Relaxed structures: Na2PdC2

A uniaxial stress strained Na2PdC2 along [0001]. Positive strain is tensile. The atoms and the rest of the lattice relaxed, so that the only stress is the imposed one.

Na2PdC2 (P-3m1), relaxed in HSE06 (VASP):
{"group": "P-3m1", "cell": {"a": 4.481, "c": 5.253}, "sites": [["C", "2c", 0, 0, 0.3806], ["Na", "2d", "1/3", "2/3", 0.2819], ["Pd", "1a", 0, 0, 0]]}

Na2PdC2 (P-3m1), -1.2% uniaxial strain along [0001], relaxed in HSE06 (VASP):
{"group": "P-3m1", "cell": {"a": 4.492, "c": 5.19}, "sites": [["C", "2c", 0, 0, 0.3795], ["Na", "2d", "1/3", "2/3", 0.2822], ["Pd", "1a", 0, 0, 0]]}

Na2PdC2 (P-3m1), -1.2% uniaxial strain along [0001], relaxed in PBEsol (VASP):
{"group": "P-3m1", "cell": {"a": 4.472, "c": 5.148}, "sites": [["C", "2c", 0, 0, 0.3772], ["Na", "2d", "1/3", "2/3", 0.2802], ["Pd", "1a", 0, 0, 0]]}

Na2PdC2 (P-3m1), -1.2% uniaxial strain along [0001], relaxed in r2SCAN (VASP):
{"group": "P-3m1", "cell": {"a": 4.447, "c": 5.181}, "sites": [["C", "2c", 0, 0, 0.3786], ["Na", "2d", "1/3", "2/3", 0.2815], ["Pd", "1a", 0, 0, 0]]}

Na2PdC2 (P-3m1), -1.2% uniaxial strain along [0001], relaxed in LDA (GPAW):
{"group": "P-3m1", "cell": {"a": 4.374, "c": 5.101}, "sites": [["C", "2c", 0, 0, 0.3768], ["Na", "2d", "1/3", "2/3", 0.2799], ["Pd", "1a", 0, 0, 0]]}

Na2PdC2 (P-3m1), -2.4% uniaxial strain along [0001], relaxed in HSE06 (VASP):
{"group": "P-3m1", "cell": {"a": 4.504, "c": 5.127}, "sites": [["C", "2c", 0, 0, 0.3785], ["Na", "2d", "1/3", "2/3", 0.2828], ["Pd", "1a", 0, 0, 0]]}

Na2PdC2 (P-3m1), -2.4% uniaxial strain along [0001], relaxed in PBEsol (VASP):
{"group": "P-3m1", "cell": {"a": 4.484, "c": 5.086}, "sites": [["C", "2c", 0, 0, 0.3762], ["Na", "2d", "1/3", "2/3", 0.2813], ["Pd", "1a", 0, 0, 0]]}

Na2PdC2 (P-3m1), -2.4% uniaxial strain along [0001], relaxed in r2SCAN (VASP):
{"group": "P-3m1", "cell": {"a": 4.46, "c": 5.118}, "sites": [["C", "2c", 0, 0, 0.3776], ["Na", "2d", "1/3", "2/3", 0.2818], ["Pd", "1a", 0, 0, 0]]}

Na2PdC2 (P-3m1), -2.4% uniaxial strain along [0001], relaxed in LDA (GPAW):
{"group": "P-3m1", "cell": {"a": 4.387, "c": 5.039}, "sites": [["C", "2c", 0, 0, 0.3758], ["Na", "2d", "1/3", "2/3", 0.2805], ["Pd", "1a", 0, 0, 0]]}

Na2PdC2 (P-3m1), -3.6% uniaxial strain along [0001], relaxed in HSE06 (VASP):
{"group": "P-3m1", "cell": {"a": 4.517, "c": 5.064}, "sites": [["C", "2c", 0, 0, 0.3774], ["Na", "2d", "1/3", "2/3", 0.2837], ["Pd", "1a", 0, 0, 0]]}

Na2PdC2 (P-3m1), -3.6% uniaxial strain along [0001], relaxed in PBEsol (VASP):
{"group": "P-3m1", "cell": {"a": 4.498, "c": 5.023}, "sites": [["C", "2c", 0, 0, 0.3752], ["Na", "2d", "1/3", "2/3", 0.2819], ["Pd", "1a", 0, 0, 0]]}

Na2PdC2 (P-3m1), -3.6% uniaxial strain along [0001], relaxed in r2SCAN (VASP):
{"group": "P-3m1", "cell": {"a": 4.473, "c": 5.055}, "sites": [["C", "2c", 0, 0, 0.3766], ["Na", "2d", "1/3", "2/3", 0.2824], ["Pd", "1a", 0, 0, 0]]}

Na2PdC2 (P-3m1), -3.6% uniaxial strain along [0001], relaxed in LDA (GPAW):
{"group": "P-3m1", "cell": {"a": 4.401, "c": 4.977}, "sites": [["C", "2c", 0, 0, 0.3749], ["Na", "2d", "1/3", "2/3", 0.2812], ["Pd", "1a", 0, 0, 0]]}

Na2PdC2 (P-3m1), -3.6% uniaxial strain along [0001], other dimensions held, relaxed in HSE06 (VASP):
{"group": "P-3m1", "cell": {"a": 4.481, "c": 5.064}, "sites": [["C", "2c", 0, 0, 0.3775], ["Na", "2d", "1/3", "2/3", 0.2845], ["Pd", "1a", 0, 0, 0]]}

Na2PdC2 (P-3m1), -3.6% uniaxial strain along [0001], other dimensions held, relaxed in PBEsol (VASP):
{"group": "P-3m1", "cell": {"a": 4.459, "c": 5.023}, "sites": [["C", "2c", 0, 0, 0.3753], ["Na", "2d", "1/3", "2/3", 0.283], ["Pd", "1a", 0, 0, 0]]}

Na2PdC2 (P-3m1), -3.6% uniaxial strain along [0001], other dimensions held, relaxed in r2SCAN (VASP):
{"group": "P-3m1", "cell": {"a": 4.432, "c": 5.055}, "sites": [["C", "2c", 0, 0, 0.3767], ["Na", "2d", "1/3", "2/3", 0.284], ["Pd", "1a", 0, 0, 0]]}

Na2PdC2 (P-3m1), -3.6% uniaxial strain along [0001], other dimensions held, relaxed in LDA (GPAW):
{"group": "P-3m1", "cell": {"a": 4.361, "c": 4.977}, "sites": [["C", "2c", 0, 0, 0.375], ["Na", "2d", "1/3", "2/3", 0.2824], ["Pd", "1a", 0, 0, 0]]}
